Relaxed structures: HfO2

In HfO2, every Hf atom was replaced by Ti, Zr or Sn. Each began in the structure of HfO2, and the atoms and the lattice relaxed within its symmetry.

TiO2 (Fm-3m), held on the lattice of HfO2, relaxed in PBEsol (Quantum ESPRESSO):
{"group": "Fm-3m", "cell": {"a": 5.021}, "sites": [["O", "8c", 0.25, 0.25, 0.25], ["Ti", "4a", 0, 0, 0]]}
